Na2CoO2F (P-3m1)

The starting structure is that of Li2NiO2F (C2/m), with Ni replaced by Co, and Li replaced by Na.

Method
VASP relaxed the atoms and the lattice in PBE+U, with PBE PAW potentials (O, F, Na_pv, Co), a 520 eV cutoff, Gaussian smearing of 0.05 eV, U = 3.32 eV on Co d and 9×9×2 k-points along the computed cell's own vectors. r2SCAN was run once at that geometry, with no U, from the same starting spins. The spins are collinear and spin–orbit coupling is left out, so no moment has an orbital part. An atom's moment is the part within a sphere round it, so the atoms' moments needn't add up to the cell's.

Computing times, on virtual CPUs of a shared server
Method | k-points | Work | Runs | Total CPU time
PBE+U (VASP) | 9×9×2 | 1 cell of 12 atoms, relaxed | 22 | 16 h
r2SCAN (VASP) | 9×9×2 | 1 cell of 12 atoms, fixed geometry | 1 | 66 min
A total includes any relaxation, mostly from another method's geometry, and further runs for band edges, spin states, other properties or references, whose cells and meshes can differ.

The PBE+U formation energy is against the pure elements, each relaxed by the same method but with no U on Co. It includes the fitted corrections of Wang et al. (2021) that the Materials Project uses: −0.687 eV for each O, −0.462 eV for each F and −1.638 eV for each Co. In a test on known compounds, such values lay typically 0.05 eV per atom from measured enthalpies, and over 0.18 in one case of ten. It doesn't show whether the crystal is stable against other compounds.

Structure
The crystal is trigonal, P-3m1 (No. 164), with a = 2.979 Å, c = 16.159 Å. These and the sites are of the conventional cell, and the computed one has 12 atoms.

Element | Site | Position | Spin moment in PBE+U (μB) | Spin moment in r2SCAN (μB)
O | 2c | 0, 0, 0.2204 | 0.00 | 0.00
O | 2d | 1/3, 2/3, 0.1000 | 0.00 | 0.00
F | 2d | 2/3, 1/3, 0.4102 | 0.00 | 0.00
Na | 1a | 0, 0, 0 | 0.00 | 0.00
Na | 1b | 0, 0, 1/2 | 0.00 | 0.00
Na | 2d | 1/3, 2/3, 0.3203 | 0.00 | 0.00
Co | 2d | 2/3, 1/3, 0.1602 | 0.00 | 0.00

Results
Property | Method and value
Net spin moment of the 12-atom cell | PBE+U gives 0.00 μB, r2SCAN gives 0.00 μB
Formation energy | PBE+U gives −2.003 eV/atom
Volume | PBE+U gives 10.35 Å³ per atom

In PBE+U the state given has no atom with a moment of 0.1 μB or more, and a gap at the computed k-points. Its spins started with sizes of 0.6 μB on Co. The crystal was first relaxed from a start with parallel spins, and two other patterns of signs were then tried at that geometry. Both ended with much the same moments as the first. An order that wasn't tried may lie lower. The same was done from high starting moments on Co, which ended 42 meV per atom higher, with up to 3.0 μB on Co. The relaxation kept the symmetry of the atoms and their starting spins. Any distortions of under 0.02 Å were then averaged out. The crystal started in the space group C2/m and ended in P-3m1.